Crystal record: BaHgP (P63/mmc)

BaHgP was modelled from BaAgP (P63/mmc) by replacing Ag by Hg.

The geometry is from PBEsol (VASP, 520 eV cutoff) under symmetry constraints. Single-point runs followed with the hybrid HSE06 (VASP). Values from the machine-learned potential PET-OMat-S follow a separate relaxation.

Computing times, on virtual CPUs of a shared Intel Xeon server
Method | k-points | One run
PBEsol (VASP) | 10×10×4 | 2.7 min on 1 CPU
HSE06 (VASP) | 10×10×4 | 16 min on 16 CPUs
sX-LDA (VASP) | 6×6×3 | 23 min on 16 CPUs
RPA@r2SCAN (VASP) | n/a | 5.3 h on 16 CPUs
PET-OMat-S | n/a | under 1 s on 1 CPU
One run is the wall time to compute the 6-atom cell from scratch, at fixed geometry with those k-points, plus any analysis of its bands, orbitals and charges, which differs between methods. HSE06 (VASP) takes its exact exchange from every second k-point along each axis. The RPA's time for a cell covers about twenty starts of its program, on the primitive cell and several k-meshes, which count as one run.

A machine-learned potential finds that this structure, once disturbed, distorts and gains at least 54 meV per atom. The formation energy's elemental references include orthorhombic P. HSE06 tends to make a metal's bands too wide and its moments too large, so a GGA is often nearer to measurement. The density of states is a broadened average over interpolated bands, and can be 20% or more from the value at the Fermi level itself.

The crystal is hexagonal (P63/mmc). Its primitive cell in POSCAR format:
BaHgP
1.0
4.5054 0 0
-2.2527 3.9018 0
0 0 9.262
P Hg Ba
2 2 2
Direct
0.3333 0.6667 0.75
0.6667 0.3333 0.25
0.3333 0.6667 0.25
0.6667 0.3333 0.75
0 0 0
0 0 0.5

Property | Method and value
Formation energy (eV/atom) | PBEsol gives −0.617, PET-OMat-S gives −0.563
Volume per atom (Å³) | PBEsol gives 27.14, PET-OMat-S gives 29.76
Density of states at E_F (states/eV per atom) | PBEsol gives 0.82, HSE06 gives 0.71

It has no band gap in PBEsol. It has none in HSE06 either. Local-orbital LDA in the program SIESTA disagrees on the formation energy, giving −0.811 eV/atom. OptPBE-vdW in the program VASP has no result, as it relaxes the crystal to another structure. r2SCAN in the program GPAW has no result, as it relaxes the crystal to another structure.

At 0 K, PET-OMat-S finds almost no stiffness against one strain. The RPA's numerical error is about 5 meV per atom in a crystal with a clear gap and 15 in one without, or at times three times that, so it doesn't resolve smaller differences. In RPA@r2SCAN (VASP), at the PBEsol geometry and so with some strain energy, this crystal's formation energy from the elements is −0.601 eV/atom.